Relaxed structures: SiC

The crystal structure of SiC was changed from R3m to NiAs type, zinc blende or P63mc. The composition was held, and the atoms and the lattice relaxed within each structure's symmetry.

SiC (P63/mmc), relaxed in WC (SIESTA):
{"group": "P6_3/mmc", "cell": {"a": 2.87, "c": 4.771}, "sites": [["C", "2c", "1/3", "2/3", 0.25], ["Si", "2a", 0, 0, 0]]}
